Relaxed structures: Li2AuGe

Hydrostatic pressure was applied to Li2AuGe. The atoms and the lattice relaxed at each pressure.

Li2AuGe (F-43m), relaxed in PBE (GPAW):
{"group": "F-43m", "cell": {"a": 6.254}, "sites": [["Au", "4c", 0.25, 0.25, 0.25], ["Ge", "4a", 0, 0, 0], ["Li", "4b", 0, 0, 0.5], ["Li", "4d", 0.25, 0.25, 0.75]]}

Li2AuGe (F-43m), at 1.5 GPa, relaxed in PBE (GPAW):
{"group": "F-43m", "cell": {"a": 6.208}, "sites": [["Au", "4c", 0.25, 0.25, 0.25], ["Ge", "4a", 0, 0, 0], ["Li", "4b", 0, 0, 0.5], ["Li", "4d", 0.25, 0.25, 0.75]]}

Li2AuGe (F-43m), at 1.5 GPa, relaxed in PBEsol (VASP):
{"group": "F-43m", "cell": {"a": 6.104}, "sites": [["Au", "4c", 0.25, 0.25, 0.25], ["Ge", "4a", 0, 0, 0], ["Li", "4b", 0, 0, 0.5], ["Li", "4d", 0.25, 0.25, 0.75]]}

Li2AuGe (F-43m), at 1.5 GPa, relaxed in r2SCAN (VASP):
{"group": "F-43m", "cell": {"a": 6.133}, "sites": [["Au", "4c", 0.25, 0.25, 0.25], ["Ge", "4a", 0, 0, 0], ["Li", "4b", 0, 0, 0.5], ["Li", "4d", 0.25, 0.25, 0.75]]}

Li2AuGe (F-43m), at 3 GPa, relaxed in PBE (GPAW):
{"group": "F-43m", "cell": {"a": 6.167}, "sites": [["Au", "4c", 0.25, 0.25, 0.25], ["Ge", "4a", 0, 0, 0], ["Li", "4b", 0, 0, 0.5], ["Li", "4d", 0.25, 0.25, 0.75]]}

Li2AuGe (F-43m), at 3 GPa, relaxed in PBEsol (VASP):
{"group": "F-43m", "cell": {"a": 6.068}, "sites": [["Au", "4c", 0.25, 0.25, 0.25], ["Ge", "4a", 0, 0, 0], ["Li", "4b", 0, 0, 0.5], ["Li", "4d", 0.25, 0.25, 0.75]]}

Li2AuGe (F-43m), at 3 GPa, relaxed in r2SCAN (VASP):
{"group": "F-43m", "cell": {"a": 6.095}, "sites": [["Au", "4c", 0.25, 0.25, 0.25], ["Ge", "4a", 0, 0, 0], ["Li", "4b", 0, 0, 0.5], ["Li", "4d", 0.25, 0.25, 0.75]]}

Li2AuGe (F-43m), at 4.5 GPa, relaxed in PBE (GPAW):
{"group": "F-43m", "cell": {"a": 6.13}, "sites": [["Au", "4c", 0.25, 0.25, 0.25], ["Ge", "4a", 0, 0, 0], ["Li", "4b", 0, 0, 0.5], ["Li", "4d", 0.25, 0.25, 0.75]]}

Li2AuGe (F-43m), at 4.5 GPa, relaxed in PBEsol (VASP):
{"group": "F-43m", "cell": {"a": 6.034}, "sites": [["Au", "4c", 0.25, 0.25, 0.25], ["Ge", "4a", 0, 0, 0], ["Li", "4b", 0, 0, 0.5], ["Li", "4d", 0.25, 0.25, 0.75]]}

Li2AuGe (F-43m), at 4.5 GPa, relaxed in r2SCAN (VASP):
{"group": "F-43m", "cell": {"a": 6.06}, "sites": [["Au", "4c", 0.25, 0.25, 0.25], ["Ge", "4a", 0, 0, 0], ["Li", "4b", 0, 0, 0.5], ["Li", "4d", 0.25, 0.25, 0.75]]}
